Relaxed structures: W2C

Biaxial strain was applied to W2C in the (0001) plane. Positive strain is tensile. The atoms and the rest of the lattice relaxed, so that the only stress is the imposed one.

W2C (P-3m1), -1.6% biaxial strain in the (0001) plane, relaxed in PBEsol:
{"group": "P-3m1", "cell": {"a": 2.983, "c": 4.721}, "sites": [["C", "1a", 0, 0, 0], ["W", "2d", "1/3", "2/3", 0.7428]]}

W2C (P-3m1), -0.8% biaxial strain in the (0001) plane, relaxed in PBEsol:
{"group": "P-3m1", "cell": {"a": 3.008, "c": 4.684}, "sites": [["C", "1a", 0, 0, 0], ["W", "2d", "1/3", "2/3", 0.7442]]}

W2C (P-3m1), +0.8% biaxial strain in the (0001) plane, relaxed in PBEsol:
{"group": "P-3m1", "cell": {"a": 3.056, "c": 4.612}, "sites": [["C", "1a", 0, 0, 0], ["W", "2d", "1/3", "2/3", 0.7465]]}

W2C (P-3m1), +1.6% biaxial strain in the (0001) plane, relaxed in PBEsol:
{"group": "P-3m1", "cell": {"a": 3.08, "c": 4.579}, "sites": [["C", "1a", 0, 0, 0], ["W", "2d", "1/3", "2/3", 0.7475]]}

W2C (P-3m1), +1.6% biaxial strain in the (0001) plane, other dimensions held, relaxed in PBEsol:
{"group": "P-3m1", "cell": {"a": 3.08, "c": 4.649}, "sites": [["C", "1a", 0, 0, 0], ["W", "2d", "1/3", "2/3", 0.748]]}
